Relaxed structures: PbBr3

Shear strain was applied to PbBr3 between [100] and [010]. The strain is the decrease of the right angle between them, in hundredths of a radian. Only the atoms relaxed in the strained cells.

PbBr3 (C2/m), relaxed in r2SCAN+rVV10 (our DFT code):
{"group": "C2/m", "cell": {"a": 9.889, "b": 4.8, "c": 11.791, "beta": 108.38}, "sites": [["Br", "4i", 0.0744, 0.5, 0.7942], ["Br", "4i", 0.1241, 0, 0.0586], ["Br", "4i", 0.1856, 0, 0.5996], ["Pb", "4i", 0.0911, 0, 0.321]]}

PbBr3 (C2/m), relaxed in rVV10 (our DFT code):
{"group": "C2/m", "cell": {"a": 10.278, "b": 4.791, "c": 11.856, "beta": 110.26}, "sites": [["Br", "4i", 0.0761, 0, 0.7995], ["Br", "4i", 0.1258, 0.5, 0.0611], ["Br", "4i", 0.1859, 0.5, 0.6036], ["Pb", "4i", 0.0934, 0.5, 0.3211]]}

PbBr3 (C2/m), relaxed in LDA (VASP):
{"group": "C2/m", "cell": {"a": 9.595, "b": 4.777, "c": 11.427, "beta": 107.73}, "sites": [["Br", "4i", 0.0738, 0.5, 0.7968], ["Br", "4i", 0.1288, 0, 0.0592], ["Br", "4i", 0.1874, 0, 0.6025], ["Pb", "4i", 0.0951, 0, 0.3188]]}

PbBr3 (C2/m), relaxed in rev-vdW-DF2 (CP2K):
{"group": "C2/m", "cell": {"a": 10.085, "b": 4.884, "c": 11.934, "beta": 108.88}, "sites": [["Br", "4i", 0.0751, 0, 0.7976], ["Br", "4i", 0.1264, 0.5, 0.0585], ["Br", "4i", 0.1863, 0.5, 0.6008], ["Pb", "4i", 0.0943, 0.5, 0.3186]]}

PbBr3 (C2/m), +1.12% shear strain between [100] and [010], relaxed in r2SCAN+rVV10 (our DFT code):
{"group": "P-1", "cell": {"a": 4.804, "b": 5.465, "c": 11.519, "alpha": 79.26, "beta": 78.03, "gamma": 64.57}, "sites": [["Br", "2i", 0.0735, 0.1453, 0.206], ["Br", "2i", 0.3119, 0.2719, 0.5994], ["Br", "2i", 0.3762, 0.6897, 0.0585], ["Pb", "2i", 0.4103, 0.3617, 0.3209]]}

PbBr3 (C2/m), +1.12% shear strain between [100] and [010], relaxed in rVV10 (our DFT code):
{"group": "P-1", "cell": {"a": 4.792, "b": 5.646, "c": 11.423, "alpha": 80.28, "beta": 77.95, "gamma": 65.53}, "sites": [["Br", "2i", 0.0748, 0.1473, 0.2005], ["Br", "2i", 0.3113, 0.2681, 0.6036], ["Br", "2i", 0.3743, 0.6905, 0.0611], ["Pb", "2i", 0.4077, 0.3657, 0.321]]}

PbBr3 (C2/m), +1.12% shear strain between [100] and [010], relaxed in rev-vdW-DF2 (CP2K):
{"group": "P-1", "cell": {"a": 4.938, "b": 5.482, "c": 11.771, "alpha": 78.62, "beta": 77.96, "gamma": 63.88}, "sites": [["Br", "2i", 0.0732, 0.1463, 0.2057], ["Br", "2i", 0.3115, 0.2738, 0.598], ["Br", "2i", 0.3728, 0.6978, 0.0568], ["Pb", "2i", 0.4038, 0.3773, 0.3174]]}

PbBr3 (C2/m), +2.25% shear strain between [100] and [010], relaxed in r2SCAN+rVV10 (our DFT code):
{"group": "P-1", "cell": {"a": 4.804, "b": 5.441, "c": 11.517, "alpha": 79.36, "beta": 78.09, "gamma": 65.1}, "sites": [["Br", "2i", 0.0727, 0.1455, 0.2058], ["Br", "2i", 0.3094, 0.2719, 0.5993], ["Br", "2i", 0.3764, 0.6897, 0.0585], ["Pb", "2i", 0.4121, 0.3614, 0.3209]]}

PbBr3 (C2/m), +2.25% shear strain between [100] and [010], relaxed in rVV10 (our DFT code):
{"group": "P-1", "cell": {"a": 4.792, "b": 5.621, "c": 11.421, "alpha": 80.38, "beta": 78.01, "gamma": 66.07}, "sites": [["Br", "2i", 0.0734, 0.1475, 0.2002], ["Br", "2i", 0.3085, 0.2681, 0.6036], ["Br", "2i", 0.3744, 0.6905, 0.0611], ["Pb", "2i", 0.4089, 0.3654, 0.321]]}

PbBr3 (C2/m), +2.25% shear strain between [100] and [010], relaxed in rev-vdW-DF2 (CP2K):
{"group": "P-1", "cell": {"a": 4.938, "b": 5.457, "c": 11.768, "alpha": 78.72, "beta": 78.02, "gamma": 64.4}, "sites": [["Br", "2i", 0.0722, 0.1465, 0.2056], ["Br", "2i", 0.3088, 0.2738, 0.5979], ["Br", "2i", 0.3729, 0.6978, 0.0568], ["Pb", "2i", 0.4051, 0.377, 0.3174]]}

PbBr3 (C2/m), +3.38% shear strain between [100] and [010], relaxed in r2SCAN+rVV10 (our DFT code):
{"group": "P-1", "cell": {"a": 4.804, "b": 5.417, "c": 11.514, "alpha": 79.46, "beta": 78.15, "gamma": 65.63}, "sites": [["Br", "2i", 0.0718, 0.1457, 0.2055], ["Br", "2i", 0.307, 0.2721, 0.5991], ["Br", "2i", 0.3767, 0.6897, 0.0584], ["Pb", "2i", 0.4141, 0.3608, 0.3208]]}

PbBr3 (C2/m), +3.38% shear strain between [100] and [010], relaxed in rVV10 (our DFT code):
{"group": "P-1", "cell": {"a": 4.792, "b": 5.597, "c": 11.418, "alpha": 80.49, "beta": 78.06, "gamma": 66.6}, "sites": [["Br", "2i", 0.0722, 0.1479, 0.1999], ["Br", "2i", 0.3064, 0.2679, 0.6035], ["Br", "2i", 0.3746, 0.6904, 0.0611], ["Pb", "2i", 0.4113, 0.3643, 0.321]]}

PbBr3 (C2/m), +3.38% shear strain between [100] and [010], relaxed in LDA (VASP):
{"group": "P-1", "cell": {"a": 4.778, "b": 5.288, "c": 11.211, "alpha": 78.76, "beta": 77.9, "gamma": 65.1}, "sites": [["Br", "2i", 0.071, 0.1498, 0.2027], ["Br", "2i", 0.3042, 0.2725, 0.6023], ["Br", "2i", 0.3716, 0.6984, 0.0592], ["Pb", "2i", 0.4093, 0.3706, 0.3187]]}

PbBr3 (C2/m), +3.38% shear strain between [100] and [010], relaxed in rev-vdW-DF2 (CP2K):
{"group": "P-1", "cell": {"a": 4.938, "b": 5.432, "c": 11.765, "alpha": 78.82, "beta": 78.08, "gamma": 64.92}, "sites": [["Br", "2i", 0.0711, 0.1468, 0.2053], ["Br", "2i", 0.3063, 0.2739, 0.5978], ["Br", "2i", 0.373, 0.6978, 0.0568], ["Pb", "2i", 0.4065, 0.3765, 0.3174]]}
